Relaxed structures: ZrSnS2Se2

Sheets with different numbers of (100) layers were taken from layered ZrSnS2Se2, stacked as in the bulk. Indices refer to the conventional cell of the ordered crystal (Pm). Each sheet stands free in vacuum, and its atoms and in-plane lattice relaxed.

A sheet of ZrSnS2Se2 (Pm), 3 layers, relaxed in PBE+D3(BJ) (VASP):
18
Lattice="3.6849 0 0 0 6.5845 0 0 0 27.967" pbc="T T F"
Se 0 2.004 6.456
Se 1.842 5.604 6.492
Sn 1.842 3.331 7.888
Zr 0 6.528 8.335
S 0 4.272 9.488
S 1.842 1.109 9.565
Se 0 1.945 12.442
Se 1.842 5.497 12.456
Sn 1.842 3.237 13.876
Zr 0 6.425 14.279
S 1.842 0.987 15.527
S 0 4.171 15.467
Se 0 1.798 18.396
Se 1.842 5.37 18.427
Sn 1.842 3.103 19.828
Zr 0 6.308 20.265
S 0 4.036 21.417
S 1.842 0.861 21.514
